Relaxed structures: SrBi2TiO6

The amount of N in SrBi2TiO6 was varied, by putting it in place of one O atom (2-fold site) in cells of 20 and 10 atoms. In each cell the atoms and the lattice relaxed.

N substituting for O (2-fold site) in SrBi2TiO6 (R3), 8.33% N, relaxed in r2SCAN:
20
Lattice="-5.9833 -0.1125 0.0622 3.0886 5.0116 -0.0123 0.0422 -3.3427 -10.0547" pbc="T T T"
Sr 3.122 1.698 -9.962
O 1.064 -1.218 -9.279
O -1.34 -0.239 -9.311
O 0.804 1.364 -9.275
Bi -2.873 -1.764 -8.289
Ti 0.082 -0.082 -7.765
O -0.447 1.574 -6.971
N -1.091 -1.405 -6.867
O -4.295 -0.515 -6.829
Bi -3.012 1.724 -5.772
Sr -3.069 -1.705 -4.991
O 1.6 1.716 -4.17
O -2.131 2.847 -4.143
O -2.213 0.118 -3.794
Bi -0.094 -0.048 -3.274
Ti -2.948 1.514 -2.593
O -3.402 3.253 -1.766
O -1.21 1.356 -1.726
O -4.089 0.398 -1.625
Bi 0.077 3.347 -0.921

N substituting for O (2-fold site) in SrBi2TiO6 (R3), 8.33% N, relaxed in PBEsol:
20
Lattice="-5.8986 -0.0803 0.0401 3.018 5.0032 -0.0166 0.0228 -3.3168 -9.9848" pbc="T T T"
Sr -2.84 1.634 -9.868
O 1.012 -1.187 -9.211
O -1.387 -0.196 -9.226
O 0.759 1.384 -9.209
Bi -2.841 -1.711 -8.241
Ti 0.045 -0.046 -7.705
O -0.515 1.593 -6.903
N -1.086 -1.389 -6.814
O -4.23 -0.428 -6.786
Bi -2.989 1.712 -5.778
Sr -3.016 -1.678 -4.965
O 1.496 1.688 -4.142
O -2.143 2.884 -4.113
O -2.184 0.208 -3.867
Bi -0.053 -0.027 -3.272
Ti -2.911 1.554 -2.601
O -3.437 3.254 -1.756
O -4.048 0.392 -1.66
O -1.211 1.374 -1.72
Bi 0.093 3.344 -0.941

N substituting for O (2-fold site) in SrBi2TiO6 (R3), 8.33% N, relaxed in r2SCAN+D3(BJ):
20
Lattice="-5.9532 -0.1069 0.0553 3.0686 4.9936 -0.0135 0.0342 -3.3232 -9.9569" pbc="T T T"
Sr -2.851 1.598 -9.785
O 1.058 -1.187 -9.2
O -1.346 -0.237 -9.231
O 0.778 1.376 -9.198
Bi -2.862 -1.735 -8.232
Ti 0.071 -0.065 -7.695
O -0.486 1.584 -6.908
N -1.082 -1.405 -6.804
O -4.274 -0.468 -6.76
Bi -2.997 1.704 -5.739
Sr -3.054 -1.703 -4.953
O 1.58 1.71 -4.124
O -2.117 2.824 -4.091
O -2.216 0.108 -3.749
Bi -0.086 -0.045 -3.246
Ti -2.937 1.516 -2.57
O -1.198 1.351 -1.701
O -3.391 3.248 -1.733
O -4.093 0.4 -1.607
Bi 0.08 3.335 -0.954

N substituting for O (2-fold site) in SrBi2TiO6 (R3), 16.7% N, relaxed in r2SCAN:
10
Lattice="-5.9349 -0.0863 0.0565 3.0433 4.9253 -0.0604 2.9909 -1.5536 -5.12" pbc="T T T"
Sr -2.994 -1.609 -4.972
O 1.56 1.512 -4.344
O 3.709 3.077 -4.329
O -1.947 0.377 -4.12
Bi 0.065 0.015 -3.266
Ti 3.02 1.621 -2.774
O 2.471 3.29 -1.978
N -4.083 0.249 -1.812
O -1.295 1.31 -1.773
Bi -0.014 3.359 -0.925

N substituting for O (2-fold site) in SrBi2TiO6 (R3), 16.7% N, relaxed in PBEsol:
10
Lattice="-5.8697 -0.0919 0.0416 3.0142 4.937 -0.0624 2.944 -1.5433 -5.0763" pbc="T T T"
Sr -2.956 -1.601 -4.946
O 1.511 1.528 -4.292
O 3.668 3.078 -4.289
O -1.945 0.4 -4.125
Bi 0.064 0.029 -3.25
Ti 2.971 1.64 -2.754
O 2.402 3.3 -1.945
N -4.036 0.249 -1.804
O -1.275 1.319 -1.769
Bi 0.019 3.344 -0.948

N substituting for O (2-fold site) in SrBi2TiO6 (R3), 16.7% N, relaxed in r2SCAN+D3(BJ):
10
Lattice="-5.9096 -0.0915 0.046 3.0347 4.9181 -0.062 2.968 -1.5401 -5.0683" pbc="T T T"
Sr 0.048 3.315 -4.983
O 1.545 1.513 -4.304
O 3.685 3.076 -4.292
O -1.941 0.387 -4.103
Bi 0.062 0.026 -3.243
Ti 2.999 1.628 -2.745
O 2.448 3.294 -1.948
N -4.07 0.248 -1.798
O -1.292 1.308 -1.755
Bi 0.001 3.342 -0.941
